RbGdIn2I6 (R3)

RbGdIn2I6 was derived from RbYIn2I6 (R3) by replacing Y by Al, then replacing Al by Gd.

The DFT code relaxed the cell in PBEsol, with the DFT code's soft PAW datasets, plane waves to 420 eV, Gaussian smearing of 0.02 eV. A copy was also relaxed with the hybrid HSE06.

Computing times, on virtual CPUs of a shared Intel Xeon server
Method | k-points | One run
PBEsol | 4×4×4 | 4 min on 2 CPUs
r2SCAN | 4×4×4 | 2.1 min on 6 CPUs
HSE06 | 2×2×2 | 3.9 min on 2 CPUs
One run is the wall time to compute the 10-atom cell from scratch, at fixed geometry with those k-points, plus any analysis of its bands, orbitals and charges, which differs between methods. Semilocal runs correct the energies, forces and stresses of HSE06 for a coarse k-mesh, and a single run's time leaves them out.

Spin-orbit coupling is left out of the properties listed below, though the crystal holds I. The formation energy's elemental references include the I2 molecule. PBEsol: Without U the 4f levels lie too near the Fermi level. HSE06: An open 4f shell can settle in one of several states, which need not be the lowest. The HSE06 k-mesh is coarse, which can put its gap about 0.05 eV off. Bulk RbGdIn2I6 was computed with parallel spins. At its relaxed geometry under PBEsol, one antiparallel start ends within 15 meV per magnetic atom, so the true order is left open.

The crystal is trigonal (R3). Its primitive cell in POSCAR format:
RbGdIn2I6
1.0
4.2399 2.4479 7.3345
-4.2399 2.4479 7.3345
0 -4.8958 7.3345
Rb Gd In I
1 1 2 6
Direct
0.9941 0.9941 0.9941
0.5105 0.5105 0.5105
0.7059 0.7059 0.7059
0.1886 0.1886 0.1886
0.3359 0.8942 0.5631
0.8942 0.5631 0.3359
0.5631 0.3359 0.8942
0.7458 0.1516 0.4087
0.1516 0.4087 0.7458
0.4087 0.7458 0.1516

Property | Method and value
Band gap (eV) | PBEsol gives 0.61, HSE06 gives 3.09
Formation energy (eV/atom) | PBEsol gives −1.198, HSE06 gives −1.253
Spin moment per atom (μB) | PBEsol gives 0.70, HSE06 gives 0.70
Volume per atom (Å³) | PBEsol gives 45.67, HSE06 gives 49.92

In PBEsol the valence edge is mainly I p and In s; the conduction edge is mainly Gd f.

At 0 K, PBEsol finds no imaginary vibration at the zone centre.